Relaxed structures: Ir2PtNiSi4

A uniaxial stress strained Ir2PtNiSi4 along [001]. Positive strain is tensile. Indices refer to the conventional cell of the ordered crystal (Pm). The atoms and the rest of the lattice relaxed, so that the only stress is the imposed one.

Ir2PtNiSi4 (Pm), +1.5% uniaxial strain along [001], relaxed in PBE (VASP):
{"group": "Pm", "cell": {"a": 5.413, "b": 3.466, "c": 6.102, "beta": 90.2}, "sites": [["Ir", "1a", 0.0012, 0, 0.1977], ["Ir", "1a", 0.5035, 0, 0.3074], ["Ni", "1b", 0.5017, 0.5, 0.7023], ["Pt", "1b", 0.0013, 0.5, 0.7967], ["Si", "1a", 0.1852, 0, 0.5725], ["Si", "1a", 0.6706, 0, 0.9236], ["Si", "1b", 0.3226, 0.5, 0.0783], ["Si", "1b", 0.8139, 0.5, 0.4216]]}

Ir2PtNiSi4 (Pm), +3% uniaxial strain along [001], relaxed in PBE (VASP):
{"group": "Pm", "cell": {"a": 5.41, "b": 3.433, "c": 6.192, "beta": 90.24}, "sites": [["Ir", "1a", 0.0008, 0, 0.1981], ["Ir", "1a", 0.503, 0, 0.3068], ["Ni", "1b", 0.5021, 0.5, 0.704], ["Pt", "1b", 0.0019, 0.5, 0.7947], ["Si", "1a", 0.1866, 0, 0.5701], ["Si", "1a", 0.6712, 0, 0.9264], ["Si", "1b", 0.3213, 0.5, 0.0762], ["Si", "1b", 0.8131, 0.5, 0.4236]]}

Ir2PtNiSi4 (Pm), +4.5% uniaxial strain along [001], relaxed in PBE (VASP):
{"group": "Pm", "cell": {"a": 5.414, "b": 3.395, "c": 6.283, "beta": 90.29}, "sites": [["Ir", "1a", 0.0002, 0, 0.1983], ["Ir", "1a", 0.5024, 0, 0.3065], ["Ni", "1b", 0.5026, 0.5, 0.706], ["Pt", "1b", 0.0025, 0.5, 0.7926], ["Si", "1a", 0.1881, 0, 0.5678], ["Si", "1a", 0.6718, 0, 0.9291], ["Si", "1b", 0.3201, 0.5, 0.0739], ["Si", "1b", 0.8123, 0.5, 0.4258]]}

Ir2PtNiSi4 (Pm), +4.5% uniaxial strain along [001], other dimensions held, relaxed in PBE (VASP):
{"group": "Pm", "cell": {"a": 5.416, "b": 3.499, "c": 6.283, "beta": 90.17}, "sites": [["Ir", "1a", 0.5004, 0, 0.3031], ["Ir", "1a", 0.9984, 0, 0.2006], ["Ni", "1b", 0.5054, 0.5, 0.7065], ["Pt", "1b", 0.0051, 0.5, 0.7924], ["Si", "1a", 0.1876, 0, 0.57], ["Si", "1a", 0.6747, 0, 0.9266], ["Si", "1b", 0.3175, 0.5, 0.0796], ["Si", "1b", 0.8109, 0.5, 0.4211]]}
